Relaxed structures: Si

Hydrostatic pressure was applied to Si. The atoms and the lattice relaxed at each pressure.

Si (Fd-3m), relaxed in r2SCAN+rVV10 (VASP):
{"group": "Fd-3m", "origin": 2, "cell": {"a": 5.431}, "sites": [["Si", "8a", 0.125, 0.125, 0.125]]}

Si (Fd-3m), at 2 GPa, relaxed in PBEsol (Quantum ESPRESSO):
{"group": "Fd-3m", "origin": 2, "cell": {"a": 5.395}, "sites": [["Si", "8a", 0.125, 0.125, 0.125]]}

Si (Fd-3m), at 2 GPa, relaxed in PBE (VASP):
{"group": "Fd-3m", "origin": 2, "cell": {"a": 5.43}, "sites": [["Si", "8a", 0.125, 0.125, 0.125]]}

Si (Fd-3m), at 2 GPa, relaxed in r2SCAN+rVV10 (VASP):
{"group": "Fd-3m", "origin": 2, "cell": {"a": 5.396}, "sites": [["Si", "8a", 0.125, 0.125, 0.125]]}

Si (Fd-3m), at 4 GPa, relaxed in PBEsol (Quantum ESPRESSO):
{"group": "Fd-3m", "origin": 2, "cell": {"a": 5.362}, "sites": [["Si", "8a", 0.125, 0.125, 0.125]]}

Si (Fd-3m), at 4 GPa, relaxed in PBE (VASP):
{"group": "Fd-3m", "origin": 2, "cell": {"a": 5.394}, "sites": [["Si", "8a", 0.125, 0.125, 0.125]]}

Si (Fd-3m), at 4 GPa, relaxed in r2SCAN+rVV10 (VASP):
{"group": "Fd-3m", "origin": 2, "cell": {"a": 5.364}, "sites": [["Si", "8a", 0.125, 0.125, 0.125]]}

Si (Fd-3m), at 6 GPa, relaxed in PBE (VASP):
{"group": "Fd-3m", "origin": 2, "cell": {"a": 5.361}, "sites": [["Si", "8a", 0.125, 0.125, 0.125]]}

Si (Fd-3m), at 6 GPa, relaxed in r2SCAN+rVV10 (VASP):
{"group": "Fd-3m", "origin": 2, "cell": {"a": 5.334}, "sites": [["Si", "8a", 0.125, 0.125, 0.125]]}

Si (Fd-3m), at 8 GPa, relaxed in PBEsol (Quantum ESPRESSO):
{"group": "Fd-3m", "origin": 2, "cell": {"a": 5.301}, "sites": [["Si", "8a", 0.125, 0.125, 0.125]]}

Si (Fd-3m), at 8 GPa, relaxed in PBE (VASP):
{"group": "Fd-3m", "origin": 2, "cell": {"a": 5.331}, "sites": [["Si", "8a", 0.125, 0.125, 0.125]]}

Si (Fd-3m), at 8 GPa, relaxed in r2SCAN+rVV10 (VASP):
{"group": "Fd-3m", "origin": 2, "cell": {"a": 5.306}, "sites": [["Si", "8a", 0.125, 0.125, 0.125]]}
